Relaxed structures: BaTaO3

In BaTaO3, a fraction x of the Ba atoms was replaced by Ca. Every composition used one cell of 15 atoms with 3 of these sites, and the atoms and the lattice relaxed.

BaTaO3 (R-3m), relaxed in PBEsol (VASP):
{"group": "R-3m", "cell": {"a": 5.772, "c": 7.076}, "sites": [["Ba", "3b", 0, 0, 0.5], ["O", "9d", 0, 0.5, 0.5], ["Ta", "3a", 0, 0, 0]]}

CaTaO3 (R-3m), relaxed in PBEsol (VASP):
{"group": "R-3m", "cell": {"a": 5.634, "c": 6.917}, "sites": [["Ca", "3b", 0, 0, 0.5], ["O", "9d", 0, 0.5, 0.5], ["Ta", "3a", 0, 0, 0]]}
